Computed properties of Mn3NiO (P4/mmm)

This crystal was modelled from Mn3NiN (P4/mmm; itself made from Mn4N by substitution) by replacing N by O.

VASP relaxed the cell in PBEsol, with PBE PAW potentials (O, Mn_pv, Ni), a 520 eV cutoff, Gaussian smearing of 0.1 eV.

Computing times, on virtual CPUs of a shared server
Method | k-points | One run
PBEsol (VASP) | 10×10×10 | 83 s on 6 CPUs
One run is the wall time to compute the 5-atom cell from scratch, at fixed geometry with those k-points, plus any analysis of its bands, orbitals and charges, which differs between methods.

The formation energy's elemental references include antiferromagnetic fcc Mn. The density of states is a broadened average over interpolated bands, and can be 20% or more from the value at the Fermi level itself. The spins were started parallel, and another order may lie lower.

Method | Formation energy (eV/atom) | Spin moment per atom (μB) | Volume per atom (Å³) | Density of states at E_F (states/eV per atom)
PBEsol | −0.150 | 1.46 | 10.72 | 1.17

It has no band gap in PBEsol, and the states at the Fermi level are mainly Mn d. Local-orbital PBE in the program CP2K disagrees on the spin moment per atom, giving 2.14 μB.

The crystal is tetragonal (P4/mmm). Its primitive cell in JSON:
{"lattice_angstrom": [[2.6356, 0.0, 2.6356], [2.6356, 0.0, -2.6356], [0.0, 3.859, 0.0]], "species": ["O", "Mn", "Mn", "Mn", "Ni"], "fractional": [[0.5, 0.5, 0.5], [0.0, 0.0, 0.0], [0.5, 0.0, 0.5], [0.0, 0.5, 0.5], [0.5, 0.5, 0.0]]}